Relaxed structures: CuInS2

In CuInS2, one Cu atom in 8 was replaced by Li, Ge or Bi. All runs used one cell of 32 atoms, in which the atoms and the lattice relaxed.

Li substituting for Cu in CuInS2 (I-42d), 1 in 8, relaxed in r2SCAN:
{"group": "I-4", "cell": {"a": 7.832, "c": 22.299}, "sites": [["Cu", "2a", 0, 0, 0], ["Cu", "2c", 0, 0.5, 0.25], ["Cu", "2d", 0, 0.5, 0.75], ["Cu", "8g", 0.2479, 0.7511, 0.8742], ["In", "4e", 0, 0, 0.2514], ["In", "4f", 0, 0.5, 0.0001], ["In", "8g", 0.2476, 0.7522, 0.1257], ["Li", "2b", 0, 0, 0.5], ["S", "8g", 0.0133, 0.2652, 0.6871], ["S", "8g", 0.0133, 0.7565, 0.435], ["S", "8g", 0.0143, 0.2622, 0.1886], ["S", "8g", 0.0143, 0.7641, 0.9376]]}

Li substituting for Cu in CuInS2 (I-42d), 1 in 8, relaxed in PBEsol:
{"group": "I-4", "cell": {"a": 7.777, "c": 22.131}, "sites": [["Cu", "2a", 0, 0, 0], ["Cu", "2c", 0, 0.5, 0.25], ["Cu", "2d", 0, 0.5, 0.75], ["Cu", "8g", 0.2476, 0.7516, 0.8741], ["In", "4e", 0, 0, 0.2516], ["In", "4f", 0, 0.5, 0.0001], ["In", "8g", 0.2476, 0.2477, 0.8743], ["Li", "2b", 0, 0, 0.5], ["S", "8g", 0.0156, 0.7579, 0.4347], ["S", "8g", 0.0157, 0.2677, 0.6871], ["S", "8g", 0.0163, 0.2642, 0.1887], ["S", "8g", 0.0166, 0.7664, 0.9376]]}

Li substituting for Cu in CuInS2 (I-42d), 1 in 8, relaxed in r2SCAN+D3(BJ):
{"group": "I-4", "cell": {"a": 7.788, "c": 22.184}, "sites": [["Cu", "2a", 0, 0, 0], ["Cu", "2c", 0, 0.5, 0.25], ["Cu", "2d", 0, 0.5, 0.75], ["Cu", "8g", 0.2482, 0.751, 0.8743], ["In", "4e", 0, 0, 0.2513], ["In", "4f", 0, 0.5, 0.0001], ["In", "8g", 0.2478, 0.7521, 0.1256], ["Li", "2b", 0, 0, 0.5], ["S", "8g", 0.0136, 0.7576, 0.4353], ["S", "8g", 0.0137, 0.2655, 0.6872], ["S", "8g", 0.0147, 0.2627, 0.1885], ["S", "8g", 0.0147, 0.7645, 0.9376]]}

Ge substituting for Cu in CuInS2 (I-42d), 1 in 8, relaxed in r2SCAN:
{"group": "I-4", "cell": {"a": 7.892, "c": 22.643}, "sites": [["Cu", "2a", 0, 0, 0], ["Cu", "2c", 0, 0.5, 0.25], ["Cu", "2d", 0, 0.5, 0.75], ["Cu", "8g", 0.2402, 0.7521, 0.8723], ["Ge", "2b", 0, 0, 0.5], ["In", "4e", 0, 0, 0.2539], ["In", "4f", 0, 0.5, 0.5024], ["In", "8g", 0.2384, 0.2432, 0.871], ["S", "8g", 0.0133, 0.2678, 0.6871], ["S", "8g", 0.0135, 0.7404, 0.4284], ["S", "8g", 0.0151, 0.7687, 0.9375], ["S", "8g", 0.017, 0.2599, 0.1909]]}

Ge substituting for Cu in CuInS2 (I-42d), 1 in 8, relaxed in PBEsol:
{"group": "I-4", "cell": {"a": 7.834, "c": 22.458}, "sites": [["Cu", "2a", 0, 0, 0], ["Cu", "2c", 0, 0.5, 0.25], ["Cu", "2d", 0, 0.5, 0.75], ["Cu", "8g", 0.2398, 0.7522, 0.8722], ["Ge", "2b", 0, 0, 0.5], ["In", "4e", 0, 0, 0.2539], ["In", "4f", 0, 0.5, 0.5027], ["In", "8g", 0.2387, 0.2433, 0.871], ["S", "8g", 0.0155, 0.2701, 0.6871], ["S", "8g", 0.0161, 0.7411, 0.4282], ["S", "8g", 0.0172, 0.7711, 0.9375], ["S", "8g", 0.0191, 0.2622, 0.191]]}

Ge substituting for Cu in CuInS2 (I-42d), 1 in 8, relaxed in r2SCAN+D3(BJ):
{"group": "I-4", "cell": {"a": 7.85, "c": 22.547}, "sites": [["Cu", "2a", 0, 0, 0], ["Cu", "2c", 0, 0.5, 0.25], ["Cu", "2d", 0, 0.5, 0.75], ["Cu", "8g", 0.2398, 0.7521, 0.8722], ["Ge", "2b", 0, 0, 0.5], ["In", "4e", 0, 0, 0.2543], ["In", "4f", 0, 0.5, 0.5024], ["In", "8g", 0.2377, 0.2425, 0.8709], ["S", "8g", 0.0134, 0.2685, 0.687], ["S", "8g", 0.0137, 0.7394, 0.4278], ["S", "8g", 0.0156, 0.7693, 0.9375], ["S", "8g", 0.0177, 0.2598, 0.1912]]}

Bi substituting for Cu in CuInS2 (I-42d), 1 in 8, relaxed in r2SCAN:
32
Lattice="5.5927 5.6354 0.081 -5.5043 5.5466 0.0987 -0.0624 -5.4085 11.3133" pbc="T T T"
S 4.074 6.58 1.103
S 1.404 4.271 1.315
S -4.232 4.044 1.456
S -1.049 6.988 1.532
Bi 0.285 2.243 2.715
In -2.969 5.877 2.821
In 2.713 5.657 2.993
Cu 0.066 8.42 2.981
S 4.254 4.201 4.333
S -1.579 4.421 4.408
S 1.45 7.258 4.418
S 1.528 1.707 5.06
Cu -2.796 2.976 5.715
In -0.101 5.82 5.801
In -0.098 0.069 5.88
Cu 2.966 3.252 6.001
S 1.499 -1.318 7.182
S -1.67 1.517 7.161
S 4.06 1.666 7.287
S 1.515 4.528 7.253
In 0.006 2.896 8.38
Cu 2.743 0.16 8.477
In 0.015 -2.668 8.64
Cu -2.845 0.185 8.644
S 1.326 1.377 9.85
S -1.325 4.418 9.859
S -1.434 -1.119 9.981
S -4.13 1.366 10.155
Cu -0.052 0.202 11.312
In 2.64 2.947 11.289
Cu 0.094 5.453 11.315
In -2.574 2.918 11.381

Bi substituting for Cu in CuInS2 (I-42d), 1 in 8, relaxed in PBEsol:
32
Lattice="5.5362 5.5858 0.099 -5.4663 5.5159 0.0779 -0.0135 -5.3712 11.2165" pbc="T T T"
S 4.019 6.519 1.074
S 1.331 4.256 1.32
S -4.231 4.041 1.438
S -1.034 6.955 1.528
Bi 0.241 2.214 2.699
In -2.938 5.84 2.811
In 2.685 5.615 2.99
Cu 0.058 8.36 2.963
S 4.235 4.144 4.303
S -1.508 4.344 4.339
S 1.439 7.244 4.392
S 1.604 1.674 4.994
Cu -2.74 2.953 5.645
In -0.056 0.061 5.819
In -0.08 5.771 5.758
Cu 2.972 3.224 5.963
S 1.559 -1.312 7.113
S -1.643 1.509 7.071
S 4.028 1.648 7.245
S 1.549 4.486 7.197
In 0.025 2.865 8.318
Cu 2.752 0.145 8.418
Cu -2.782 0.191 8.549
In 0.055 -2.644 8.567
S 1.342 1.335 9.771
S -1.298 4.402 9.777
S -1.386 -1.07 9.883
S -4.066 1.334 10.044
Cu -0.032 0.211 11.225
In 2.633 2.934 11.193
Cu 0.114 5.418 11.217
In -2.554 2.899 11.301

Bi substituting for Cu in CuInS2 (I-42d), 1 in 8, relaxed in r2SCAN+D3(BJ):
32
Lattice="5.5391 5.5993 0.1139 -5.4602 5.5203 0.094 -0.0193 -5.3491 11.2539" pbc="T T T"
S 4.001 6.498 1.087
S -4.178 4.026 1.447
S 1.331 4.212 1.369
S -1.043 6.967 1.552
Bi 0.227 2.175 2.731
In -2.942 5.851 2.829
In 2.666 5.622 3.003
Cu 0.064 8.386 2.996
S 4.251 4.212 4.328
S -1.513 4.411 4.379
S 1.455 7.245 4.425
S 1.576 1.744 5.038
Cu -2.732 2.979 5.671
In -0.049 0.099 5.846
In -0.088 5.817 5.8
Cu 2.984 3.289 6.003
S 1.539 -1.289 7.139
S -1.629 1.527 7.115
S 1.525 4.535 7.248
S 4.049 1.693 7.284
In 0.027 2.892 8.349
Cu 2.747 0.18 8.451
In 0.062 -2.625 8.601
Cu -2.788 0.212 8.605
S 1.328 1.375 9.818
S -1.287 4.417 9.821
S -1.385 -1.082 9.929
S -4.056 1.388 10.113
In 2.64 2.942 11.242
Cu -0.036 0.214 11.289
Cu 0.136 5.425 11.275
In -2.536 2.944 11.354
